Relaxed structures: LaIrGe3

The amount of Ga in LaIrGe3 was varied, by putting it in place of one Ge atom (4-fold site) in cells of 25 and 10 atoms. In each cell the atoms and the lattice relaxed.

Ga substituting for Ge (4-fold site) in LaIrGe3 (I4mm), 6.67% Ga, relaxed in PBE (our DFT code):
25
Lattice="6.7139 -2.2246 5.1092 2.239 6.6768 5.1092 -6.7139 2.2246 5.1092" pbc="T T T"
Ir 0.01 0.015 2.449
Ge 2.245 0.015 3.512
Ge 0.027 2.251 3.504
Ge -2.238 2.225 5.126
Ge 2.244 2.266 5.139
Ge 2.233 6.636 5.139
La 0.006 0.001 5.91
La 4.476 0.001 5.915
La -0.005 4.448 5.921
Ir -2.238 2.225 7.549
Ir 6.676 2.229 7.517
Ir -2.198 6.673 7.517
Ir 2.228 2.211 7.558
Ge 2.212 -0.025 8.613
Ge -0.007 2.211 8.622
Ge 4.465 2.213 8.612
Ge 6.738 4.436 8.607
Ge -2.26 4.467 8.607
Ge 2.239 4.451 8.61
Ga -4.475 6.676 8.569
Ge 0.012 6.69 8.612
Ge -0.005 4.452 10.216
Ge 4.482 4.451 10.216
La 2.232 2.225 11.019
La -2.231 6.68 11.03

Ga substituting for Ge (4-fold site) in LaIrGe3 (I4mm), 6.67% Ga, relaxed in r2SCAN (our DFT code):
25
Lattice="6.6752 -2.2142 5.0687 2.2259 6.6453 5.0687 -6.6752 2.2142 5.0687" pbc="T T T"
Ir 0.011 0.015 2.435
Ge 2.233 0.014 3.484
Ge 0.031 2.241 3.472
Ge -2.225 2.215 5.084
Ge 2.231 2.256 5.097
Ge 2.221 6.605 5.097
La 0.006 0 5.862
La 4.45 0.001 5.867
La -0.005 4.427 5.874
Ir -2.225 2.215 7.494
Ir 2.215 2.2 7.503
Ir 6.639 2.218 7.462
Ir -2.188 6.642 7.462
Ge 2.195 -0.025 8.54
Ge 4.441 2.201 8.543
Ge -2.252 4.447 8.534
Ge 2.226 4.43 8.539
Ge 6.704 4.414 8.534
Ga -4.449 6.645 8.505
Ge 0.01 6.66 8.543
Ge -0.007 2.202 8.553
Ge -0.005 4.431 10.134
Ge 4.457 4.429 10.134
La 2.219 2.216 10.931
La -2.219 6.648 10.942

Ga substituting for Ge (4-fold site) in LaIrGe3 (I4mm), 16.7% Ga, relaxed in PBE (our DFT code):
10
Lattice="-2.2447 2.2195 -5.1128 2.2447 -2.2195 -5.1128 -4.4804 -4.4299 0" pbc="T T T"
La -2.261 -2.212 -9.402
Ir -4.44 -4.426 -7.801
Ga -2.242 0.002 -6.764
Ge -2.238 -4.432 -6.693
Ge -4.483 -2.213 -6.725
Ge 0.002 -2.217 -6.729
Ge -2.239 -2.167 -5.099
Ge -2.246 2.172 -5.099
La -4.46 -4.433 -4.29
Ir -2.281 -2.219 -2.688

Ga substituting for Ge (4-fold site) in LaIrGe3 (I4mm), 16.7% Ga, relaxed in PBEsol (VASP):
10
Lattice="-2.2151 2.1904 -5.0474 2.2151 -2.1904 -5.0474 -4.4172 -4.3675 0" pbc="T T T"
La -2.228 -2.18 -9.277
Ir -4.379 -4.364 -7.707
Ga -2.212 0.003 -6.673
Ge -2.205 -4.371 -6.603
Ge -4.42 -2.18 -6.633
Ge 0.003 -2.187 -6.637
Ge -2.208 -2.138 -5.045
Ge -2.216 2.144 -5.045
La -4.398 -4.371 -4.229
Ir -2.247 -2.187 -2.659

Ga substituting for Ge (4-fold site) in LaIrGe3 (I4mm), 16.7% Ga, relaxed in r2SCAN (our DFT code):
10
Lattice="-2.234 2.208 -5.0737 2.234 -2.208 -5.0737 -4.4542 -4.402 0" pbc="T T T"
La -2.245 -2.196 -9.331
Ir -4.415 -4.399 -7.737
Ge -4.458 -2.197 -6.677
Ge 0.003 -2.204 -6.679
Ga -2.231 0.004 -6.71
Ge -2.224 -4.405 -6.646
Ge -2.228 -2.156 -5.061
Ge -2.234 2.163 -5.061
La -4.436 -4.407 -4.257
Ir -2.266 -2.204 -2.664
